Relaxed structures: Si3N4

A uniaxial stress strained Si3N4 along [11-20]. Positive strain is tensile. The atoms and the rest of the lattice relaxed, so that the only stress is the imposed one.

Si3N4 (P31c), -0.5% uniaxial strain along [11-20], relaxed in PBEsol (VASP):
{"group": "Cc", "cell": {"a": 7.735, "b": 13.484, "c": 5.641, "beta": 90.04}, "sites": [["N", "4a", 0.0003, 0.3333, 0.3604], ["N", "4a", 0.133, 0.4775, 0.0317], ["N", "4a", 0.1495, 0.1946, 0.0312], ["N", "4a", 0.2175, 0.172, 0.5307], ["N", "4a", 0.317, 0.002, 0.765], ["N", "4a", 0.339, 0.3423, 0.2644], ["N", "4a", 0.3438, 0.3404, 0.7648], ["N", "4a", 0.4997, 0.5, 0.5104], ["Si", "4a", 0.0298, 0.4585, 0.3044], ["Si", "4a", 0.1738, 0.2556, 0.3035], ["Si", "4a", 0.2107, 0.043, 0.5111], ["Si", "4a", 0.2968, 0.2147, 0.8035], ["Si", "4a", 0.3303, 0.416, 0.0111], ["Si", "4a", 0.4588, 0.3735, 0.5114]]}

Si3N4 (P31c), -1% uniaxial strain along [11-20], relaxed in PBEsol (VASP):
{"group": "Cc", "cell": {"a": 7.696, "b": 13.506, "c": 5.647, "beta": 90.1}, "sites": [["N", "4a", 0.0007, 0.333, 0.3603], ["N", "4a", 0.1328, 0.4776, 0.0325], ["N", "4a", 0.1497, 0.1944, 0.0313], ["N", "4a", 0.2179, 0.1719, 0.5302], ["N", "4a", 0.3166, 0.0024, 0.7658], ["N", "4a", 0.3397, 0.3422, 0.2637], ["N", "4a", 0.343, 0.3405, 0.7645], ["N", "4a", 0.4992, 0.5, 0.0105], ["Si", "4a", 0.0301, 0.4582, 0.3052], ["Si", "4a", 0.1744, 0.2553, 0.3029], ["Si", "4a", 0.2109, 0.0431, 0.5114], ["Si", "4a", 0.2965, 0.2148, 0.803], ["Si", "4a", 0.33, 0.4157, 0.0109], ["Si", "4a", 0.4585, 0.3738, 0.5116]]}

Si3N4 (P31c), -1.5% uniaxial strain along [11-20], relaxed in PBEsol (VASP):
{"group": "Cc", "cell": {"a": 7.657, "b": 13.525, "c": 5.653, "beta": 90.15}, "sites": [["N", "4a", 0.0009, 0.333, 0.3606], ["N", "4a", 0.1326, 0.4776, 0.0331], ["N", "4a", 0.1497, 0.1944, 0.0315], ["N", "4a", 0.2181, 0.1718, 0.5299], ["N", "4a", 0.3166, 0.0023, 0.7656], ["N", "4a", 0.3402, 0.3421, 0.2634], ["N", "4a", 0.3424, 0.3404, 0.7644], ["N", "4a", 0.4989, 0.5, 0.0103], ["Si", "4a", 0.0305, 0.458, 0.3057], ["Si", "4a", 0.1747, 0.2551, 0.3027], ["Si", "4a", 0.2112, 0.0432, 0.5112], ["Si", "4a", 0.2961, 0.2149, 0.8027], ["Si", "4a", 0.33, 0.4155, 0.0109], ["Si", "4a", 0.4581, 0.374, 0.5119]]}

Si3N4 (P31c), -1.5% uniaxial strain along [11-20], other dimensions held, relaxed in PBEsol (VASP):
{"group": "Cc", "cell": {"a": 7.657, "b": 13.465, "c": 5.635, "beta": 90.0}, "sites": [["N", "4a", 0.0006, 0.3331, 0.3625], ["N", "4a", 0.1329, 0.4776, 0.0328], ["N", "4a", 0.1494, 0.1944, 0.0318], ["N", "4a", 0.218, 0.1718, 0.5306], ["N", "4a", 0.3171, 0.0016, 0.7644], ["N", "4a", 0.3404, 0.3418, 0.263], ["N", "4a", 0.3419, 0.3405, 0.7638], ["N", "4a", 0.4992, 0.5, 0.5098], ["Si", "4a", 0.0304, 0.4582, 0.3057], ["Si", "4a", 0.1743, 0.2551, 0.3034], ["Si", "4a", 0.2112, 0.043, 0.511], ["Si", "4a", 0.2962, 0.2148, 0.8033], ["Si", "4a", 0.3302, 0.4155, 0.0106], ["Si", "4a", 0.4581, 0.3738, 0.5112]]}
